Relaxed structures: Ru2B3

Hydrostatic pressure was applied to Ru2B3. The atoms and the lattice relaxed at each pressure.

Ru2B3 (P63/mmc), relaxed in r2SCAN-L (VASP):
{"group": "P6_3/mmc", "cell": {"a": 2.917, "c": 12.831}, "sites": [["B", "2c", "1/3", "2/3", 0.25], ["B", "4f", "1/3", "2/3", 0.0302], ["Ru", "4f", "1/3", "2/3", 0.64]]}

Ru2B3 (P63/mmc), relaxed in r2SCAN+rVV10 (VASP):
{"group": "P6_3/mmc", "cell": {"a": 2.904, "c": 12.771}, "sites": [["B", "2c", "1/3", "2/3", 0.25], ["B", "4f", "1/3", "2/3", 0.0307], ["Ru", "4f", "1/3", "2/3", 0.64]]}

Ru2B3 (P63/mmc), at 5 GPa, relaxed in r2SCAN (VASP):
{"group": "P6_3/mmc", "cell": {"a": 2.892, "c": 12.733}, "sites": [["B", "2c", "1/3", "2/3", 0.25], ["B", "4f", "1/3", "2/3", 0.0306], ["Ru", "4f", "1/3", "2/3", 0.6401]]}

Ru2B3 (P63/mmc), at 5 GPa, relaxed in PBEsol (VASP):
{"group": "P6_3/mmc", "cell": {"a": 2.874, "c": 12.706}, "sites": [["B", "2c", "1/3", "2/3", 0.25], ["B", "4f", "1/3", "2/3", 0.0308], ["Ru", "4f", "1/3", "2/3", 0.6402]]}

Ru2B3 (P63/mmc), at 5 GPa, relaxed in r2SCAN-L (VASP):
{"group": "P6_3/mmc", "cell": {"a": 2.899, "c": 12.785}, "sites": [["B", "2c", "1/3", "2/3", 0.25], ["B", "4f", "1/3", "2/3", 0.0301], ["Ru", "4f", "1/3", "2/3", 0.6401]]}

Ru2B3 (P63/mmc), at 10 GPa, relaxed in r2SCAN (VASP):
{"group": "P6_3/mmc", "cell": {"a": 2.875, "c": 12.692}, "sites": [["B", "2c", "1/3", "2/3", 0.25], ["B", "4f", "1/3", "2/3", 0.0306], ["Ru", "4f", "1/3", "2/3", 0.6401]]}

Ru2B3 (P63/mmc), at 10 GPa, relaxed in PBEsol (VASP):
{"group": "P6_3/mmc", "cell": {"a": 2.858, "c": 12.666}, "sites": [["B", "2c", "1/3", "2/3", 0.25], ["B", "4f", "1/3", "2/3", 0.0307], ["Ru", "4f", "1/3", "2/3", 0.6402]]}

Ru2B3 (P63/mmc), at 10 GPa, relaxed in r2SCAN-L (VASP):
{"group": "P6_3/mmc", "cell": {"a": 2.881, "c": 12.742}, "sites": [["B", "2c", "1/3", "2/3", 0.25], ["B", "4f", "1/3", "2/3", 0.0301], ["Ru", "4f", "1/3", "2/3", 0.6402]]}

Ru2B3 (P63/mmc), at 15 GPa, relaxed in r2SCAN (VASP):
{"group": "P6_3/mmc", "cell": {"a": 2.86, "c": 12.653}, "sites": [["B", "2c", "1/3", "2/3", 0.25], ["B", "4f", "1/3", "2/3", 0.0305], ["Ru", "4f", "1/3", "2/3", 0.6402]]}

Ru2B3 (P63/mmc), at 15 GPa, relaxed in PBEsol (VASP):
{"group": "P6_3/mmc", "cell": {"a": 2.843, "c": 12.628}, "sites": [["B", "2c", "1/3", "2/3", 0.25], ["B", "4f", "1/3", "2/3", 0.0307], ["Ru", "4f", "1/3", "2/3", 0.6403]]}

Ru2B3 (P63/mmc), at 15 GPa, relaxed in r2SCAN-L (VASP):
{"group": "P6_3/mmc", "cell": {"a": 2.865, "c": 12.702}, "sites": [["B", "2c", "1/3", "2/3", 0.25], ["B", "4f", "1/3", "2/3", 0.03], ["Ru", "4f", "1/3", "2/3", 0.6403]]}

Ru2B3 (P63/mmc), at 15 GPa, relaxed in r2SCAN+rVV10 (VASP):
{"group": "P6_3/mmc", "cell": {"a": 2.855, "c": 12.649}, "sites": [["B", "2c", "1/3", "2/3", 0.25], ["B", "4f", "1/3", "2/3", 0.0305], ["Ru", "4f", "1/3", "2/3", 0.6402]]}
